Computed properties of ZrMoN (P3m1)

This crystal was modelled from ZrWN (P3m1; itself made from Ta2N by substitution) by replacing W by Mo.

How was it computed?
PBEsol: plane-wave DFT (our DFT code), gave the structure
MACE-MPA-0: machine-learned potential, relaxed for itself

Computing times, on virtual CPUs of a shared Intel Xeon (Granite Rapids) server
Method | k-points | One run
PBEsol (our DFT code) | 14×14×8 | 28 s on 1 CPU
r2SCAN (our DFT code) | 14×14×8 | 49 s on 1 CPU
MACE-MPA-0 | n/a | under 1 s on 1 CPU
One run is the wall time to compute the 3-atom cell from scratch, at fixed geometry with those k-points, plus any analysis of its bands, orbitals and charges, which differs between methods.

The plasma energy is the unscreened one, from the bands' slopes on the Fermi surface, which was sampled on a fine grid of its own, and not on the k-mesh. It is not the plasmon's energy, which is shifted by transitions between bands. Among metals that have been measured, Drude fits to optical data mostly come within 10% of such values for simple and noble metals. They are up to about 40% lower for transition metals and their compounds, and lower still for strongly correlated ones. The mean over directions is a root mean square. The resistivity is only the part that phonons cause in a perfect, ordered crystal, by the Boltzmann equation with harmonic phonons and no thermal expansion. In tests, half of 39 compounds measured 1.2 to 2 times PBEsol's, in part from their defects. A third measured more, carbides often several times as much, and a few somewhat less. The mean over directions is the inverse of the mean conductivity, and is near a polycrystal's value.

Where are the atoms?
The crystal is trigonal (P3m1). Its primitive cell in extended XYZ format, in Å:
3
Lattice="3.152 0 0 -1.576 2.7297 0 0 0 4.8068" pbc="T T T"
N 0 0 4.741
Zr 0 1.82 1.202
Mo 1.576 0.91 3.67

What is known of its stability?
At 0 K, PBEsol finds no imaginary vibration in a supercell of 81 atoms, though MACE-MPA-0 finds almost no stiffness against one strain.

What does the calculation predict?
Property | PBEsol | MACE-MPA-0
Formation energy (eV/atom) | −0.860 | −0.699
Volume per atom (Å³) | 13.79 | 13.85
Resistivity from phonons at 300 K (mean over directions), in μΩ cm | 19.1 | n/a
Drude plasma energy (mean over directions), in eV | 4.47 | n/a

It has no band gap in PBEsol, and the states at the Fermi level are mainly Mo d and Zr d. Local-orbital LDA in the program SIESTA disagrees on the formation energy, giving −1.159 eV/atom.